Mn2P2O7 (C2/m)

The starting structure is Materials Project mp-18721.

VASP relaxed the atoms and the lattice in PBE+U, with PBE PAW potentials (O, P, Mn_pv), a 520 eV cutoff, Gaussian smearing of 0.05 eV, U = 3.9 eV on Mn d and 4×4×3 k-points along the computed cell's own vectors. r2SCAN was run once at that geometry, with no U, from the same starting spins. The spins are collinear and spin–orbit coupling is left out, so no moment has an orbital part. An atom's moment is the part within a sphere round it, so the atoms' moments needn't add up to the cell's. In a test, such moments on V to Ni lay typically 0.2 to 0.4 μB from measured ordered moments. In a test, a search of spin orders like the one below ended with antiparallel spins for three in four known antiferromagnets, and with parallel ones for seven in eight ferromagnets.

Computing times, on virtual CPUs of a shared server
Method | k-points | Work | Runs | Total CPU time
PBE+U (VASP) | 4×4×3 | 1 cell of 22 atoms, relaxed | 8 | 94 min
r2SCAN (VASP) | 4×4×3 | 1 cell of 22 atoms, fixed geometry | 1 | 26 min
A total includes any relaxation, mostly from another method's geometry, and further runs for band edges, spin states, other properties or references, whose cells and meshes can differ.

The PBE+U formation energy is against the pure elements, each relaxed by the same method but with no U on Mn. It includes the fitted corrections of Wang et al. (2021) that the Materials Project uses: −0.687 eV for each O and −1.668 eV for each Mn. In a test on known compounds, such values lay typically 0.05 eV per atom from measured enthalpies, and over 0.18 in one case of ten. It doesn't show whether the crystal is stable against other compounds.

The crystal is monoclinic (C2/m). Its 22-atom cell in POSCAR format:
Mn2P2O7
1.0
3.3572 -4.3478 -0.0051
3.3572 4.3478 -0.0051
-2.0106 0 8.994
O P Mn
14 4 4
Direct
0.9979 0.0021 0.25
0.6265 0.9244 0.3872
0.0756 0.3735 0.1128
0.9203 0.6306 0.3872
0.3694 0.0797 0.1128
0.6257 0.6298 0.147
0.3702 0.3743 0.353
0.9979 0.0021 0.75
0.6265 0.9244 0.8872
0.0756 0.3735 0.6128
0.9203 0.6306 0.8872
0.3694 0.0797 0.6128
0.6257 0.6298 0.647
0.3702 0.3743 0.853
0.7823 0.7864 0.296
0.2136 0.2177 0.204
0.7823 0.7864 0.796
0.2136 0.2177 0.704
0.3079 0.6921 0
0.688 0.312 0
0.3079 0.6921 0.5
0.688 0.312 0.5

Spin moments in μB, in the same order of atoms:
PBE+U: 0.00 0.00 0.00 0.00 0.00 0.00 0.00 0.00 0.00 0.00 0.00 0.00 0.00 0.00 0.00 0.00 0.00 0.00 4.66 −4.66 −4.66 4.66
r2SCAN: 0.00 0.00 0.00 0.00 0.00 0.00 0.00 0.00 0.00 0.00 0.00 0.00 0.00 0.00 0.00 0.00 0.00 0.00 4.59 −4.59 −4.59 4.59

Property | Method and value
Net spin moment of the 22-atom cell | PBE+U gives 0.00 μB, r2SCAN gives 0.00 μB
Formation energy | PBE+U gives −2.588 eV/atom
Volume | PBE+U gives 11.93 Å³ per atom

In PBE+U the state given has antiparallel spins that cancel, and a gap at the computed k-points. Its spins started with sizes of 5 μB on Mn. The cell was doubled to hold this order. The crystal was first relaxed from a start with parallel spins, and two other patterns of signs were then tried at that geometry. The lower lay 3 meV per atom of Mn below the first state, so it was relaxed in its turn and is the one given. The first had parallel spins, with a net moment of 20.00 μB for this cell. So small a difference leaves the true order open. The relaxation kept the symmetry of the atoms and their starting spins. Any distortions of under 0.02 Å were then averaged out. The crystal started in the space group C2 and ended in C2/m. That change may belong to this one state at 0 K, and need not be seen in a sample.